Relaxed structures: MnRh2Ga4

In MnRh2Ga4, every Ga atom was replaced by Ge or Cd. Each began in the structure of MnRh2Ga4, and the atoms and the lattice relaxed within its symmetry.

MnRh2Ga4 (P4/mmm), spin-polarized, relaxed in PBEsol (our DFT code):
{"group": "P4/mmm", "cell": {"a": 4.16, "c": 5.827}, "sites": [["Ga", "4i", 0, 0.5, 0.2583], ["Mn", "1a", 0, 0, 0], ["Rh", "1b", 0, 0, 0.5], ["Rh", "1c", 0.5, 0.5, 0]]}

MnRh2Ga4 (P4/mmm), spin-polarized, relaxed in BEEF-vdW (VASP):
{"group": "P4/mmm", "cell": {"a": 4.255, "c": 5.97}, "sites": [["Ga", "4i", 0, 0.5, 0.2612], ["Mn", "1a", 0, 0, 0], ["Rh", "1b", 0, 0, 0.5], ["Rh", "1c", 0.5, 0.5, 0]]}

MnRh2Ga4 (P4/mmm), spin-polarized, relaxed in HSE06 (our DFT code):
{"group": "P4/mmm", "cell": {"a": 4.25, "c": 5.902}, "sites": [["Ga", "4i", 0, 0.5, 0.2679], ["Mn", "1a", 0, 0, 0], ["Rh", "1b", 0, 0, 0.5], ["Rh", "1c", 0.5, 0.5, 0]]}

MnRh2Ge4 (P4/mmm), relaxed in PBEsol (our DFT code):
{"group": "P4/mmm", "cell": {"a": 4.212, "c": 5.773}, "sites": [["Ge", "4i", 0, 0.5, 0.2538], ["Mn", "1a", 0, 0, 0], ["Rh", "1b", 0, 0, 0.5], ["Rh", "1c", 0.5, 0.5, 0]]}

MnRh2Ge4 (P4/mmm), relaxed in BEEF-vdW (VASP):
{"group": "P4/mmm", "cell": {"a": 4.288, "c": 5.877}, "sites": [["Ge", "4i", 0, 0.5, 0.2523], ["Mn", "1a", 0, 0, 0], ["Rh", "1b", 0, 0, 0.5], ["Rh", "1c", 0.5, 0.5, 0]]}

MnRh2Ge4 (P4/mmm), relaxed in HSE06 (our DFT code):
{"group": "P4/mmm", "cell": {"a": 4.218, "c": 5.771}, "sites": [["Ge", "4i", 0, 0.5, 0.254], ["Mn", "1a", 0, 0, 0], ["Rh", "1b", 0, 0, 0.5], ["Rh", "1c", 0.5, 0.5, 0]]}

MnRh2Cd4 (P4/mmm), spin-polarized, relaxed in BEEF-vdW (VASP):
{"group": "P4/mmm", "cell": {"a": 4.526, "c": 6.747}, "sites": [["Cd", "4i", 0, 0.5, 0.2664], ["Mn", "1a", 0, 0, 0], ["Rh", "1b", 0, 0, 0.5], ["Rh", "1c", 0.5, 0.5, 0]]}

MnRh2Cd4 (P4/mmm), spin-polarized, relaxed in HSE06 (our DFT code):
{"group": "P4/mmm", "cell": {"a": 4.441, "c": 6.71}, "sites": [["Cd", "4i", 0, 0.5, 0.2707], ["Mn", "1a", 0, 0, 0], ["Rh", "1b", 0, 0, 0.5], ["Rh", "1c", 0.5, 0.5, 0]]}

MnRh2Cd4 (P4/mmm), held on the lattice of MnRh2Ga4, spin-polarized, relaxed in r2SCAN (our DFT code):
{"group": "P4/mmm", "cell": {"a": 4.233, "c": 5.847}, "sites": [["Cd", "4i", 0, 0.5, 0.2642], ["Mn", "1a", 0, 0, 0], ["Rh", "1b", 0, 0, 0.5], ["Rh", "1c", 0.5, 0.5, 0]]}

MnRh2Cd4 (P4/mmm), held on the lattice of MnRh2Ga4, spin-polarized, relaxed in PBEsol (our DFT code):
{"group": "P4/mmm", "cell": {"a": 4.16, "c": 5.828}, "sites": [["Cd", "4i", 0, 0.5, 0.2631], ["Mn", "1a", 0, 0, 0], ["Rh", "1b", 0, 0, 0.5], ["Rh", "1c", 0.5, 0.5, 0]]}

MnRh2Cd4 (P4/mmm), held on the lattice of MnRh2Ga4, spin-polarized, relaxed in BEEF-vdW (VASP):
{"group": "P4/mmm", "cell": {"a": 4.255, "c": 5.969}, "sites": [["Cd", "4i", 0, 0.5, 0.2636], ["Mn", "1a", 0, 0, 0], ["Rh", "1b", 0, 0, 0.5], ["Rh", "1c", 0.5, 0.5, 0]]}

MnRh2Cd4 (P4/mmm), held on the lattice of MnRh2Ga4, spin-polarized, relaxed in HSE06 (our DFT code):
{"group": "P4/mmm", "cell": {"a": 4.248, "c": 5.907}, "sites": [["Cd", "4i", 0, 0.5, 0.266], ["Mn", "1a", 0, 0, 0], ["Rh", "1b", 0, 0, 0.5], ["Rh", "1c", 0.5, 0.5, 0]]}
